Ba2TeSeS2 (Pm)

Ba2TeSeS2 was built from BaSeS (Cmcm) by replacing 50% of the Se by Te in an ordered pattern.

The geometry is from rev-vdW-DF2 (VASP, 520 eV cutoff) under symmetry constraints. Single-point runs followed with the hybrid HSE06+D3(BJ) (VASP) and MS-PBEl (VASP). Values from r2SCAN+D3(BJ) (GPAW) follow a separate relaxation.

Computing times, on virtual CPUs of a shared Intel Xeon server
Method | k-points | One run
rev-vdW-DF2 (VASP) | 9×8×4 | not given
MS-PBEl (VASP) | 9×8×4 | not given
r2SCAN+D3(BJ) (GPAW) | 9×8×4 | 4.1 min on 8 CPUs
HSE06+D3(BJ) (VASP) | 5×5×2 | not given
One run is the wall time to compute the 6-atom cell from scratch, at fixed geometry with those k-points, plus any analysis of its bands, orbitals and charges, which differs between methods.

The relaxed crystal lies within 0.1 Å of the higher symmetry Amm2. In a test of crystals so near a higher symmetry, about one in twenty had stopped over 1 meV per atom short of its minimum. Spin-orbit coupling is left out of the properties listed below, though the crystal holds Te. The formation energy's elemental references include the S8 molecule. MS-PBEl is a meta-GGA “made simple”, meant for molecules on metals. MS-PBEl typically makes a semiconductor's gap 0.7 eV too narrow.

The crystal is monoclinic, Pm (No. 6), with a = 4.418 Å, b = 4.378 Å, c = 9.982 Å, β = 102.4°. Its sites are S 1b (0.693, 1/2, 0.380), 1a (0.310, 0, 0.624); Te 1b (0.564, 1/2, 0.120); Se 1a (0.427, 0, 0.863); Ba 1b (0.853, 1/2, 0.713), 1a (0.153, 0, 0.299).

Band gap (eV): rev-vdW-DF2 gives 0.23, HSE06+D3(BJ) gives 1.02, MS-PBEl gives 0.54, r2SCAN+D3(BJ) gives 0.70
Formation energy (eV/atom): rev-vdW-DF2 gives −1.444, r2SCAN+D3(BJ) gives −1.592
Volume per atom (Å³): rev-vdW-DF2 gives 31.42, r2SCAN+D3(BJ) gives 32.06